Relaxed structures: Ge4Si

One point defect at a time was put into Ge4Si: Ge-on-Si antisite; Si-on-Ge antisite (site 3 of 4); Ge vacancy (site 4 of 4). The perfect cell has 30 atoms. Its lattice was held, and the atoms relaxed.

Ge4Si (C2/m), relaxed in optB88-vdW (CP2K):
{"group": "C2/m", "cell": {"a": 13.413, "b": 4.051, "c": 9.913, "beta": 119.51}, "sites": [["Ge", "4i", 0.0016, 0, 0.6271], ["Ge", "4i", 0.1019, 0.5, 0.7817], ["Ge", "4i", 0.195, 0, 0.1674], ["Ge", "4i", 0.1998, 0, 0.4233], ["Si", "4i", 0.0959, 0.5, 0.0239]]}

A neutral Ge-on-Si antisite in Ge4Si (C2/m), 30-atom cell, relaxed in r2SCAN (VASP):
30
Lattice="-6.5886 -5.9662 0.0015 -6.5886 5.9662 0.0015 4.7936 0 -8.4734" pbc="T T T"
Si -0.634 -3.977 -8.265
Si -0.634 0 -8.265
Si -0.594 3.977 -8.264
Ge -0.032 -1.989 -7.035
Ge -6.601 0.002 -7.04
Ge -0.012 1.986 -7.042
Ge -4.181 -3.983 -6.608
Ge -4.181 0.005 -6.608
Ge -4.208 3.977 -6.578
Ge -3.609 -1.989 -5.31
Ge 2.989 0.001 -5.299
Ge -3.6 1.987 -5.298
Ge -1.205 -1.989 -4.882
Ge -7.777 -0.006 -4.887
Ge -1.188 1.995 -4.888
Ge -7.184 -1.989 -3.586
Ge -0.606 0.004 -3.6
Ge -7.195 1.985 -3.598
Ge -4.778 -1.989 -3.161
Ge -11.377 0.001 -3.158
Ge -4.789 1.988 -3.159
Ge -4.205 -3.981 -1.859
Ge -4.205 0.003 -1.859
Ge -4.188 3.977 -1.865
Ge -1.785 0.032 -1.451
Ge -8.373 1.957 -1.45
Ge -8.356 -1.989 -1.431
Si -7.749 -3.972 -0.204
Si -7.749 -0.006 -0.204
Ge -7.747 3.977 -0.205

A neutral Ge-on-Si antisite in Ge4Si (C2/m), 30-atom cell, relaxed in PBEsol (GPAW):
30
Lattice="-6.6008 -5.9815 0.0026 -6.6008 5.9815 0.0026 4.804 0 -8.49" pbc="T T T"
Si -0.636 -3.987 -8.279
Si -0.636 0 -8.279
Si -0.593 3.988 -8.279
Ge -6.612 0.003 -7.053
Ge -0.011 1.991 -7.055
Ge -0.031 -1.994 -7.048
Ge -4.188 -3.993 -6.62
Ge -4.188 0.005 -6.62
Ge -4.214 3.988 -6.589
Ge -3.615 -1.994 -5.32
Ge 2.995 0.002 -5.31
Ge -3.606 1.992 -5.307
Ge -1.205 -1.994 -4.891
Ge -7.79 -0.006 -4.895
Ge -1.189 2 -4.897
Ge -7.197 -1.994 -3.592
Ge -0.607 0.004 -3.606
Ge -7.208 1.99 -3.603
Ge -4.786 -1.994 -3.166
Ge -11.397 0.001 -3.161
Ge -4.797 1.993 -3.163
Ge -4.213 -3.99 -1.862
Ge -4.213 0.003 -1.862
Ge -4.195 3.988 -1.868
Ge -1.788 0.032 -1.453
Ge -8.389 1.962 -1.451
Ge -8.371 -1.994 -1.432
Si -7.761 -3.982 -0.203
Si -7.761 -0.006 -0.203
Ge -7.762 3.988 -0.204

A neutral Ge-on-Si antisite in Ge4Si (C2/m), 30-atom cell, relaxed in optB88-vdW (CP2K):
30
Lattice="-6.7063 -6.0762 0.0024 -6.7063 6.0762 0.0024 4.8804 0 -8.6287" pbc="T T T"
Si -0.656 -4.051 -8.418
Si -0.656 0 -8.418
Si -0.604 4.051 -8.416
Ge -0.04 -2.025 -7.174
Ge -6.721 0.003 -7.18
Ge -0.015 2.023 -7.182
Ge -4.251 -4.057 -6.739
Ge -4.251 0.006 -6.739
Ge -4.284 4.051 -6.7
Ge -3.674 -2.025 -5.41
Ge 3.04 0.002 -5.398
Ge -3.666 2.023 -5.395
Ge -1.227 -2.025 -4.973
Ge -7.914 -0.006 -4.979
Ge -1.208 2.032 -4.981
Ge -0.618 0.005 -3.664
Ge -7.324 2.021 -3.661
Ge -7.312 -2.025 -3.649
Ge -4.862 -2.025 -3.215
Ge -11.579 0.001 -3.209
Ge -4.873 2.024 -3.211
Ge -4.285 -4.054 -1.882
Ge -4.285 0.003 -1.882
Ge -4.262 4.051 -1.888
Ge -1.813 0.04 -1.47
Ge -8.519 1.985 -1.467
Ge -8.497 -2.025 -1.445
Si -7.875 -4.043 -0.204
Si -7.875 -0.008 -0.204
Ge -7.876 4.051 -0.205

A neutral Si-on-Ge antisite (site 3 of 4) in Ge4Si (C2/m), 30-atom cell, relaxed in r2SCAN (VASP):
30
Lattice="-6.5886 -5.9662 0.0015 -6.5886 5.9662 0.0015 4.7936 0 -8.4734" pbc="T T T"
Si -0.636 -3.977 -8.267
Si -0.628 0.001 -8.27
Si -0.628 3.977 -8.27
Ge -0.013 -1.991 -7.042
Ge -6.602 0.003 -7.04
Ge -0.03 1.989 -7.036
Ge -4.192 -3.977 -6.609
Ge -4.176 0.032 -6.59
Ge -4.176 3.945 -6.59
Ge -3.603 -1.983 -5.309
Ge 2.985 -0.006 -5.31
Si -3.601 1.989 -5.308
Ge -1.192 -1.988 -4.885
Ge -7.781 -0.001 -4.884
Ge -1.234 1.989 -4.886
Ge -7.2 -1.992 -3.587
Ge -0.611 0.003 -3.588
Ge -7.18 1.989 -3.595
Ge -4.786 -1.994 -3.164
Ge -11.375 0.005 -3.163
Ge -4.76 1.989 -3.198
Ge -4.191 -3.977 -1.857
Ge -4.2 0.002 -1.871
Ge -4.2 3.975 -1.871
Ge -8.367 -1.983 -1.424
Ge -1.778 -0.005 -1.425
Ge -8.35 1.989 -1.431
Si -7.755 -3.977 -0.204
Si -7.747 0.003 -0.194
Si -7.747 3.974 -0.194

A neutral Si-on-Ge antisite (site 3 of 4) in Ge4Si (C2/m), 30-atom cell, relaxed in PBEsol (GPAW):
30
Lattice="-6.6008 -5.9815 0.0026 -6.6008 5.9815 0.0026 4.804 0 -8.49" pbc="T T T"
Si -0.638 -3.988 -8.282
Si -0.629 0.001 -8.285
Si -0.629 3.987 -8.285
Ge -0.012 -1.996 -7.055
Ge -6.613 0.002 -7.052
Ge -0.029 1.994 -7.049
Ge -4.198 -3.988 -6.621
Ge -4.183 0.032 -6.602
Ge -4.183 3.956 -6.602
Ge -3.609 -1.988 -5.319
Ge 2.992 -0.006 -5.321
Si -3.608 1.994 -5.319
Ge -1.193 -1.993 -4.894
Ge -7.794 -0.001 -4.892
Ge -1.234 1.994 -4.895
Ge -7.213 -1.997 -3.592
Ge -0.612 0.003 -3.595
Ge -7.194 1.994 -3.6
Ge -4.794 -1.999 -3.169
Ge -11.395 0.005 -3.166
Ge -4.769 1.994 -3.202
Ge -4.199 -3.988 -1.86
Ge -4.207 0.003 -1.873
Ge -4.207 3.985 -1.873
Ge -8.382 -1.988 -1.424
Ge -1.781 -0.006 -1.427
Ge -8.365 1.994 -1.431
Si -7.768 -3.988 -0.204
Si -7.759 0.003 -0.193
Si -7.759 3.984 -0.193

A neutral Si-on-Ge antisite (site 3 of 4) in Ge4Si (C2/m), 30-atom cell, relaxed in optB88-vdW (CP2K):
30
Lattice="-6.7063 -6.0762 0.0024 -6.7063 6.0762 0.0024 4.8804 0 -8.6287" pbc="T T T"
Si -0.658 -4.051 -8.42
Si -0.648 0.001 -8.425
Si -0.648 4.049 -8.425
Ge -0.018 -2.029 -7.182
Ge -6.724 0.004 -7.179
Ge -0.038 2.025 -7.176
Ge -4.265 -4.051 -6.739
Ge -4.244 0.04 -6.716
Ge -4.244 4.011 -6.716
Ge -3.669 -2.018 -5.409
Ge 3.038 -0.008 -5.411
Si -3.667 2.025 -5.409
Ge -1.213 -2.024 -4.976
Ge -7.919 -0.001 -4.974
Ge -1.264 2.025 -4.978
Ge -0.625 0.003 -3.651
Ge -7.307 2.025 -3.659
Ge -7.331 -2.029 -3.649
Ge -4.839 2.025 -3.261
Ge -4.87 -2.031 -3.218
Ge -11.577 0.006 -3.215
Ge -4.269 -4.051 -1.88
Ge -4.277 0.003 -1.896
Ge -4.277 4.048 -1.896
Ge -8.51 -2.019 -1.434
Ge -1.804 -0.006 -1.437
Ge -8.49 2.025 -1.443
Si -7.883 -4.051 -0.203
Si -7.872 0.005 -0.191
Si -7.872 4.046 -0.191

A neutral Ge vacancy (site 4 of 4) in Ge4Si (C2/m), 30-atom cell, relaxed in r2SCAN (VASP):
29
Lattice="-6.5886 -5.9662 0.0015 -6.5886 5.9662 0.0015 4.7936 0 -8.4734" pbc="T T T"
Si -0.642 3.977 -8.266
Si -0.63 -3.966 -8.225
Si -0.63 -0.012 -8.225
Ge -6.594 -0.022 -7.022
Ge -0.005 2.01 -7.023
Ge -0.189 -1.989 -6.872
Ge -4.125 -3.956 -6.59
Ge -4.125 -0.021 -6.59
Ge -4.28 3.977 -6.585
Ge -3.281 -1.989 -5.301
Ge 2.979 -0.011 -5.299
Ge -3.61 2 -5.298
Ge -7.777 0.045 -4.87
Ge -1.189 1.944 -4.872
Ge -0.695 -0.199 -3.706
Ge -7.284 2.188 -3.704
Ge -7.143 -1.989 -3.61
Ge -4.69 -1.989 -3.212
Ge 1.73 -0.016 -3.177
Ge -4.859 2.005 -3.175
Ge -4.189 3.977 -1.876
Ge -4.216 -3.964 -1.839
Ge -4.216 -0.013 -1.839
Ge -1.775 -0.01 -1.474
Ge -8.364 1.999 -1.472
Ge -8.323 -1.989 -1.434
Si -7.734 -3.998 -0.214
Si -7.734 0.021 -0.214
Si -7.796 3.977 -0.192

A neutral Ge vacancy (site 4 of 4) in Ge4Si (C2/m), 30-atom cell, relaxed in PBEsol (GPAW):
29
Lattice="-6.6008 -5.9815 0.0026 -6.6008 5.9815 0.0026 4.804 0 -8.49" pbc="T T T"
Si -0.66 3.988 -8.28
Si -0.623 -3.96 -8.221
Si -0.623 -0.028 -8.221
Ge -6.602 -0.023 -7.031
Ge -0.001 2.017 -7.033
Ge -0.254 -1.994 -6.778
Ge -4.122 -3.953 -6.599
Ge -4.122 -0.034 -6.599
Ge -4.314 3.988 -6.581
Ge -3.16 -1.994 -5.314
Ge 2.983 -0.005 -5.302
Ge -3.618 1.999 -5.299
Ge -7.784 0.072 -4.867
Ge -1.183 1.922 -4.87
Ge -0.721 -0.302 -3.766
Ge -7.322 2.296 -3.763
Ge -7.147 -1.994 -3.626
Ge -4.673 -1.994 -3.257
Ge 1.714 -0.015 -3.178
Ge -4.887 2.009 -3.175
Ge -4.194 3.988 -1.877
Ge -4.233 -3.965 -1.842
Ge -4.233 -0.022 -1.842
Ge -1.776 -0.016 -1.504
Ge -8.377 2.01 -1.501
Ge -8.323 -1.994 -1.435
Si -7.739 -4.019 -0.218
Si -7.739 0.031 -0.218
Si -7.836 3.988 -0.186

A neutral Ge vacancy (site 4 of 4) in Ge4Si (C2/m), 30-atom cell, relaxed in optB88-vdW (CP2K):
29
Lattice="-6.7063 -6.0762 0.0024 -6.7063 6.0762 0.0024 4.8804 0 -8.6287" pbc="T T T"
Si -0.654 -4.036 -8.367
Si -0.654 -0.014 -8.367
Si -0.668 4.051 -8.425
Ge -6.727 -0.026 -7.161
Ge -0.021 2.052 -7.163
Ge -0.2 -2.025 -6.966
Ge -4.201 -4.026 -6.72
Ge -4.201 -0.024 -6.72
Ge -4.338 4.051 -6.713
Ge -3.293 -2.025 -5.394
Ge 3.031 -0.006 -5.396
Ge -3.675 2.032 -5.393
Ge -7.912 0.06 -4.954
Ge -1.205 1.965 -4.957
Ge -0.718 -0.273 -3.811
Ge -7.425 2.299 -3.809
Ge -7.276 -2.025 -3.669
Ge -4.775 -2.025 -3.278
Ge 1.757 -0.014 -3.226
Ge -4.95 2.04 -3.224
Ge -4.296 -4.025 -1.852
Ge -4.296 -0.026 -1.852
Ge -4.261 4.051 -1.902
Ge -1.794 -0.014 -1.504
Ge -8.501 2.04 -1.502
Ge -8.459 -2.025 -1.44
Si -7.86 -4.077 -0.214
Si -7.86 0.026 -0.214
Si -7.925 4.051 -0.197
